Relaxed structures: Ti2V2CrC5

One point defect at a time was put into Ti2V2CrC5: C vacancy (next to 3 Cr and 3 Ti); Ti vacancy (site 2 of 2); V-on-Cr antisite. The perfect cell has 40 atoms. Its lattice was held, and the atoms relaxed.

Ti2V2CrC5 (R3m), spin-polarized, relaxed in PBEsol:
{"group": "R3m", "cell": {"a": 2.946, "c": 36.069}, "sites": [["C", "3a", 0, 0, 0.2017], ["C", "3a", 0, 0, 0.3994], ["C", "3a", 0, 0, 0.5999], ["C", "3a", 0, 0, 0.803], ["C", "3a", 0, 0, 0.9959], ["Cr", "3a", 0, 0, 0.2987], ["Ti", "3a", 0, 0, 0.1012], ["Ti", "3a", 0, 0, 0.6977], ["V", "3a", 0, 0, 0.5024], ["V", "3a", 0, 0, 0.9002]]}

Ti2V2CrC5 (R3m), spin-polarized, relaxed in r2SCAN (doubtful):
{"group": "R3m", "cell": {"a": 2.99, "c": 36.264}, "sites": [["C", "3a", 0, 0, 0.0035], ["C", "3a", 0, 0, 0.197], ["C", "3a", 0, 0, 0.4009], ["C", "3a", 0, 0, 0.6003], ["C", "3a", 0, 0, 0.7986], ["Cr", "3a", 0, 0, 0.7014], ["Ti", "3a", 0, 0, 0.3018], ["Ti", "3a", 0, 0, 0.8987], ["V", "3a", 0, 0, 0.1001], ["V", "3a", 0, 0, 0.4976]]}

A neutral C vacancy (next to 3 Cr and 3 Ti) in Ti2V2CrC5 (R3m), 40-atom cell, spin-polarized, relaxed in PBEsol:
{"group": "R3m", "cell": {"a": 5.893, "c": 36.069}, "sites": [["C", "3a", 0, 0, 0.0998], ["C", "3a", 0, 0, 0.303], ["C", "3a", 0, 0, 0.702], ["C", "3a", 0, 0, 0.8984], ["C", "9b", 0.0001, 0.5, 0.303], ["C", "9b", 0.0051, 0.5026, 0.1013], ["C", "9b", 0.167, 0.334, 0.0351], ["C", "9b", 0.1671, 0.3343, 0.8296], ["C", "9b", 0.1673, 0.3347, 0.2324], ["Cr", "3a", 0, 0, 0.7999], ["Cr", "9b", 0.0205, 0.5103, 0.7959], ["Ti", "3a", 0, 0, 0.1971], ["Ti", "3a", 0, 0, 0.6003], ["Ti", "9b", 0.1673, 0.3345, 0.9346], ["Ti", "9b", 0.1703, 0.3405, 0.5322], ["V", "3a", 0, 0, 0.0024], ["V", "3a", 0, 0, 0.4017], ["V", "9b", 0.0008, 0.5004, 0.0015], ["V", "9b", 0.0069, 0.5034, 0.4009]]}

A neutral C vacancy (next to 3 Cr and 3 Ti) in Ti2V2CrC5 (R3m), 40-atom cell, spin-polarized, relaxed in r2SCAN (doubtful):
{"group": "R3m", "cell": {"a": 5.98, "c": 36.264}, "sites": [["C", "3a", 0, 0, 0.2016], ["C", "3a", 0, 0, 0.3989], ["C", "3a", 0, 0, 0.6005], ["C", "3a", 0, 0, 0.803], ["C", "9b", 0.0001, 0.5, 0.2015], ["C", "9b", 0.0013, 0.5007, 0.9967], ["C", "9b", 0.0039, 0.502, 0.6002], ["C", "9b", 0.1668, 0.3336, 0.1363], ["C", "9b", 0.1673, 0.3347, 0.7327], ["Cr", "3a", 0, 0, 0.3009], ["Cr", "9b", 0.0109, 0.5054, 0.2959], ["Ti", "3a", 0, 0, 0.1004], ["Ti", "3a", 0, 0, 0.6973], ["Ti", "9b", 0.1674, 0.3349, 0.4348], ["Ti", "9b", 0.1707, 0.3415, 0.0327], ["V", "3a", 0, 0, 0.5024], ["V", "3a", 0, 0, 0.9009], ["V", "9b", 0.0002, 0.5001, 0.5019], ["V", "9b", 0.0067, 0.5033, 0.9]]}

A neutral Ti vacancy (site 2 of 2) in Ti2V2CrC5 (R3m), 40-atom cell, spin-polarized, relaxed in PBEsol:
{"group": "R3m", "cell": {"a": 5.893, "c": 36.069}, "sites": [["C", "3a", 0, 0, 0.2017], ["C", "3a", 0, 0, 0.3986], ["C", "3a", 0, 0, 0.5998], ["C", "3a", 0, 0, 0.8027], ["C", "3a", 0, 0, 0.9953], ["C", "9b", 0.167, 0.334, 0.1365], ["C", "9b", 0.1677, 0.3354, 0.5349], ["C", "9b", 0.1678, 0.3356, 0.9337], ["C", "9b", 0.1693, 0.3385, 0.7336], ["C", "9b", 0.1698, 0.3396, 0.3295], ["Cr", "3a", 0, 0, 0.2934], ["Cr", "9b", 0.0298, 0.5149, 0.3], ["Ti", "3a", 0, 0, 0.1011], ["Ti", "9b", 0.0031, 0.5015, 0.6979], ["Ti", "9b", 0.1682, 0.3364, 0.4329], ["V", "3a", 0, 0, 0.5013], ["V", "3a", 0, 0, 0.9031], ["V", "9b", 0.0023, 0.5011, 0.5025], ["V", "9b", 0.1703, 0.3407, 0.2335]]}

A neutral Ti vacancy (site 2 of 2) in Ti2V2CrC5 (R3m), 40-atom cell, spin-polarized, relaxed in r2SCAN (doubtful):
{"group": "R3m", "cell": {"a": 5.98, "c": 36.264}, "sites": [["C", "3a", 0, 0, 0.0998], ["C", "3a", 0, 0, 0.3026], ["C", "3a", 0, 0, 0.4968], ["C", "3a", 0, 0, 0.7014], ["C", "3a", 0, 0, 0.899], ["C", "9b", 0.0009, 0.5005, 0.4952], ["C", "9b", 0.1668, 0.3337, 0.0346], ["C", "9b", 0.167, 0.334, 0.4324], ["C", "9b", 0.1673, 0.3346, 0.6365], ["C", "9b", 0.1705, 0.341, 0.2341], ["Cr", "3a", 0, 0, 0.7963], ["Cr", "9b", 0.0132, 0.5066, 0.8007], ["Ti", "3a", 0, 0, 0.6014], ["Ti", "9b", 0.0027, 0.5013, 0.1987], ["Ti", "9b", 0.1687, 0.3374, 0.933], ["V", "3a", 0, 0, 0.0018], ["V", "3a", 0, 0, 0.4011], ["V", "9b", 0.0018, 0.5009, 0.0024], ["V", "9b", 0.1671, 0.3343, 0.733]]}

A neutral V-on-Cr antisite in Ti2V2CrC5 (R3m), 40-atom cell, spin-polarized, relaxed in PBEsol:
{"group": "R3m", "cell": {"a": 5.893, "c": 36.069}, "sites": [["C", "3a", 0, 0, 0.0989], ["C", "3a", 0, 0, 0.3029], ["C", "3a", 0, 0, 0.4945], ["C", "3a", 0, 0, 0.7019], ["C", "3a", 0, 0, 0.8996], ["C", "9b", 0.0017, 0.5009, 0.1], ["C", "9b", 0.1667, 0.3334, 0.6363], ["C", "9b", 0.1672, 0.3344, 0.2329], ["C", "9b", 0.1675, 0.335, 0.8301], ["C", "9b", 0.1676, 0.3353, 0.0348], ["Cr", "9b", 0.0237, 0.5118, 0.7987], ["Ti", "3a", 0, 0, 0.1986], ["Ti", "3a", 0, 0, 0.601], ["Ti", "9b", 0.0002, 0.5001, 0.6011], ["Ti", "9b", 0.0007, 0.5003, 0.1976], ["V", "3a", 0, 0, 0.002], ["V", "3a", 0, 0, 0.4015], ["V", "3a", 0, 0, 0.7975], ["V", "9b", 0.0022, 0.5011, 0.0023], ["V", "9b", 0.17, 0.3401, 0.7333]]}

A neutral V-on-Cr antisite in Ti2V2CrC5 (R3m), 40-atom cell, spin-polarized, relaxed in r2SCAN (doubtful):
{"group": "R3m", "cell": {"a": 5.98, "c": 36.264}, "sites": [["C", "3a", 0, 0, 0.2013], ["C", "3a", 0, 0, 0.3998], ["C", "3a", 0, 0, 0.5989], ["C", "3a", 0, 0, 0.8029], ["C", "3a", 0, 0, 0.9967], ["C", "9b", 0.0003, 0.5002, 0.5991], ["C", "9b", 0.0007, 0.5003, 0.9967], ["C", "9b", 0.1667, 0.3334, 0.5346], ["C", "9b", 0.1667, 0.3335, 0.7331], ["C", "9b", 0.1668, 0.3336, 0.1363], ["Cr", "9b", 0.167, 0.3339, 0.6319], ["Ti", "3a", 0, 0, 0.1014], ["Ti", "3a", 0, 0, 0.6979], ["Ti", "9b", 0.0005, 0.5002, 0.6984], ["Ti", "9b", 0.1669, 0.3337, 0.4346], ["V", "3a", 0, 0, 0.298], ["V", "3a", 0, 0, 0.5018], ["V", "3a", 0, 0, 0.901], ["V", "9b", 0.0016, 0.5008, 0.5025], ["V", "9b", 0.1689, 0.3378, 0.2328]]}
